Monoclinic Na2MgZrTe4 from first principles

Na2MgZrTe4 was derived from Na2MgZrSe4 (P2/m) by replacing Se by Te.

The geometry is from r2SCAN (our DFT code, 500 eV cutoff) under symmetry constraints. Single-point runs followed with the hybrid HSE06 (our DFT code). Values from PBEsol (our DFT code) and the machine-learned potential SevenNet-l3i5 follow a separate relaxation.

Computing times, on virtual CPUs of a shared AMD EPYC server
Method | k-points | One run
r2SCAN (our DFT code) | 4×7×4 | 70 s on 1 CPU
PBEsol (our DFT code) | 4×7×4 | 44 s on 1 CPU
r2SCAN+D3(BJ) (our DFT code) | 4×7×4 | 81 s on 1 CPU
MS0 (VASP) | 4×7×4 | not given
DSH (VASP) | 2×4×2 | not given
HSE06 (our DFT code) | 2×4×2 | 44 s on 1 CPU
SevenNet-l3i5 | n/a | under 1 s on 1 CPU
One run is the wall time to compute the 8-atom cell from scratch, at fixed geometry with those k-points, plus any analysis of its bands, orbitals and charges, which differs between methods. One run of DSH (VASP) leaves out the run for its permittivity.

Spin-orbit coupling is left out of the properties listed below, though the crystal holds Te.

Monoclinic, P2/m (No. 10), with a = 7.391 Å, b = 4.233 Å, c = 7.837 Å, β = 108.2°
Na 1a (0, 0, 0), 1e (1/2, 1/2, 0)
Mg 1f (0, 1/2, 1/2)
Te 2m (0.243, 0, 0.718), 2n (0.265, 1/2, 0.276)
Zr 1g (1/2, 0, 1/2)

Na has 6 Te at 3.17 to 3.26 Å; Mg has 6 Te at 2.95 to 3.01 Å; Zr has 6 Te at 2.92 to 2.94 Å.

At 0 K, PBEsol finds no imaginary vibration at the zone centre.

Property | Method and value
Band gap (eV) | r2SCAN gives 0.42, HSE06 gives 0.74, PBEsol gives 0.05
Formation energy (eV/atom) | r2SCAN gives −1.101, PBEsol gives −0.886, SevenNet-l3i5 gives −0.916
Volume per atom (Å³) | r2SCAN gives 29.12, PBEsol gives 28.28, SevenNet-l3i5 gives 29.47
Bulk modulus (GPa) | PBEsol gives 33, SevenNet-l3i5 gives 31
Harmonic-mean hole mass (m_e) | r2SCAN gives 0.33
Shear modulus (GPa) | PBEsol gives 17, SevenNet-l3i5 gives 14
Debye temperature from elasticity (K) | PBEsol gives 203, SevenNet-l3i5 gives 184
Highest TO phonon at Γ (cm⁻¹) | PBEsol gives 228, SevenNet-l3i5 gives 197

In r2SCAN the gap is direct; the valence edge is mainly Te p; the conduction edge is mainly Zr d.